Cubic TiOsCoGa from first principles

TiOsCoGa was built from TiFeCoGa (F-43m) by replacing Fe by Os.

The geometry is from r2SCAN (our DFT code, 500 eV cutoff) under symmetry constraints. Single-point runs followed with RPA@r2SCAN (VASP). Values from PBEsol (our DFT code) and the machine-learned potential SevenNet-0 follow a separate relaxation.

Computing times, on virtual CPUs of a shared AMD EPYC server
Method | k-points | One run
r2SCAN (our DFT code) | 11×11×11 | 28 s on 1 CPU
r2SCAN (GPAW) | 11×11×11 | not given
PBEsol (our DFT code) | 11×11×11 | 19 s on 1 CPU
r2SCAN (our DFT code, second run) | 11×11×11 | 18 s on 1 CPU
HSE06 (our DFT code) | 9×9×9 | 32 s on 4 CPUs
HSEsol (our DFT code) | 9×9×9 | 25 s on 4 CPUs
RPA@r2SCAN (VASP) | n/a | not given
SevenNet-0 | n/a | under 1 s on 1 CPU
PBEsol+DMFT (w2dynamics) | 18×18×18 | not given
One run is the wall time to compute the 4-atom cell from scratch, at fixed geometry with those k-points, plus any analysis of its bands, orbitals and charges, which differs between methods. The RPA's time for a cell covers about twenty starts of its program, on the primitive cell and several k-meshes, which count as one run. DMFT's k-points and times are for primitive cells, which can have fewer atoms, and one run covers its bands and all the iterations of its loop.

The properties listed below are for a state with no moment on Co. The RPA's numerical error is about 5 meV per atom in a crystal with a clear gap and 15 in one without, or at times three times that, so it doesn't resolve smaller differences. Its formation energies count from magnetic elements whose own energies can be 0.1 to 0.2 eV per atom off. The density of states is a broadened average over interpolated bands, and can be 20% or more from the value at the Fermi level itself.

{"space_group": "F-43m (No. 216)", "abc_angstrom": [5.956, 5.956, 5.956], "angles": [90, 90, 90], "sites": [["Ti", "4a", 0, 0, 0], ["Os", "4c", 0.25, 0.25, 0.25], ["Co", "4d", 0.25, 0.25, 0.75], ["Ga", "4b", 0, 0, 0.5]]}

At 0 K, r2SCAN finds no imaginary vibration at the zone centre.

Formation energy (eV/atom): r2SCAN gives −0.480, PBEsol gives −0.476, RPA@r2SCAN gives −0.464, SevenNet-0 gives −0.483
Volume per atom (Å³): r2SCAN gives 13.20, PBEsol gives 13.05, SevenNet-0 gives 13.70
Bulk modulus (GPa): PBEsol gives 235, SevenNet-0 gives 204
Density of states at E_F (states/eV per atom): r2SCAN gives 0.20, PBEsol gives 0.25
Shear modulus (GPa): PBEsol gives 110, SevenNet-0 gives 43
Debye temperature from elasticity (K): PBEsol gives 433, SevenNet-0 gives 277

It has no band gap in r2SCAN. The hybrid HSE06 in our DFT code disagrees on the shear modulus, giving 139 GPa. Dynamical mean-field theory (PBEsol+DMFT in w2dynamics; U = 7.3 eV and J = 0.88 eV on Co d; U = 3.7 eV and J = 0.57 eV on Ti d) describes the paramagnet at 600 K. Such results depend on U and J. The paramagnet is a Fermi liquid. It has a mass enhancement of 1.3 and no large unscreened d moment.